Relaxed structures: B2AsSb

In B2AsSb, every Sb atom was replaced by N or Bi. Each began in the structure of B2AsSb, and the atoms and the lattice relaxed within its symmetry.

B2AsSb (P-4m2), relaxed in PBEsol (GPAW):
{"group": "P-4m2", "cell": {"a": 3.53, "c": 5.013}, "sites": [["As", "1c", 0.5, 0.5, 0.5], ["B", "2g", 0, 0.5, 0.7303], ["Sb", "1a", 0, 0, 0]]}

B2AsSb (P-4m2), relaxed in rSCAN (VASP):
{"group": "P-4m2", "cell": {"a": 3.547, "c": 5.04}, "sites": [["As", "1c", 0.5, 0.5, 0.5], ["B", "2g", 0, 0.5, 0.7297], ["Sb", "1a", 0, 0, 0]]}

B2AsN (P-4m2), relaxed in rSCAN (VASP):
{"group": "P-4m2", "cell": {"a": 2.986, "c": 4.276}, "sites": [["As", "1c", 0.5, 0.5, 0.5], ["B", "2g", 0, 0.5, 0.802], ["N", "1a", 0, 0, 0]]}

B2AsBi (P-4m2), relaxed in PBEsol (GPAW):
{"group": "P-4m2", "cell": {"a": 3.596, "c": 5.147}, "sites": [["As", "1c", 0.5, 0.5, 0.5], ["B", "2g", 0, 0.5, 0.7195], ["Bi", "1a", 0, 0, 0]]}

B2AsBi (P-4m2), relaxed in rSCAN (VASP):
{"group": "P-4m2", "cell": {"a": 3.617, "c": 5.19}, "sites": [["As", "1c", 0.5, 0.5, 0.5], ["B", "2g", 0, 0.5, 0.7181], ["Bi", "1a", 0, 0, 0]]}

B2AsBi (P-4m2), held on the lattice of B2AsSb, relaxed in PBEsol (GPAW):
{"group": "P-4m2", "cell": {"a": 3.53, "c": 5.013}, "sites": [["As", "1c", 0.5, 0.5, 0.5], ["B", "2g", 0, 0.5, 0.7185], ["Bi", "1a", 0, 0, 0]]}

B2AsBi (P-4m2), held on the lattice of B2AsSb, relaxed in PBE (Quantum ESPRESSO):
{"group": "P-4m2", "cell": {"a": 3.566, "c": 5.063}, "sites": [["As", "1c", 0.5, 0.5, 0.5], ["B", "2g", 0, 0.5, 0.7185], ["Bi", "1a", 0, 0, 0]]}

B2AsBi (P-4m2), held on the lattice of B2AsSb, relaxed in rSCAN (VASP):
{"group": "P-4m2", "cell": {"a": 3.547, "c": 5.04}, "sites": [["As", "1c", 0.5, 0.5, 0.5], ["B", "2g", 0, 0.5, 0.7168], ["Bi", "1a", 0, 0, 0]]}
